In6NSb5 (Pmm2)

In6NSb5 was modelled from Ga6AsSb5 (Pmm2; itself made from GaSb by substitution) by replacing Ga by In, then replacing As by N.

How was it computed?
Structure relaxed by r2SCAN in the program VASP. Relaxed separately: PBEsol (VASP) and the machine-learned potential PET-OMAD-S.

Computing times, on virtual CPUs of a shared Intel Xeon server
Method | k-points | One run
r2SCAN (VASP) | 7×2×5 | 3.1 min on 8 CPUs
PBEsol (VASP) | 7×2×5 | 2.6 min on 4 CPUs
MGGAC (VASP) | 7×2×5 | 10 min on 4 CPUs
PET-OMAD-S | n/a | under 1 s on 1 CPU
One run is the wall time to compute the 12-atom cell from scratch, at fixed geometry with those k-points, plus any analysis of its bands, orbitals and charges, which differs between methods.

The density of states is a broadened average over interpolated bands, and can be 20% or more from the value at the Fermi level itself.

Where are the atoms?
The crystal is orthorhombic (Pmm2). Its primitive cell in fractional coordinates:
a, b, c = 4.452, 13.576, 6.185 Å; α, β, γ = 90°, 90°, 90°
In 0 0 0.0257
In 0.5 0.1746 0.5208
In 0 0.3713 0.0246
In 0.5 0.5 0.4078
In 0 0.6287 0.0246
In 0.5 0.8254 0.5208
N 0 0.5 0.2378
Sb 0 0.1835 0.2477
Sb 0.5 0.3536 0.7432
Sb 0.5 0.6464 0.7432
Sb 0 0.8165 0.2477
Sb 0.5 0 0.7562

What does the calculation predict?
Property | r2SCAN | PBEsol | PET-OMAD-S
Formation energy (eV/atom) | −0.088 | 0.053 | 0.050
Volume per atom (Å³) | 31.15 | 30.57 | 30.53
Bulk modulus (GPa) | n/a | n/a | 46
Density of states within 0.4 eV of E_F (states/eV per atom) | 0.12 | 0.17 | n/a

It has no band gap in r2SCAN, and the states at the Fermi level are mainly Sb p and In p.

What is known of its stability?
At 0 K, PET-OMAD-S finds no imaginary vibration in a supercell of 48 atoms.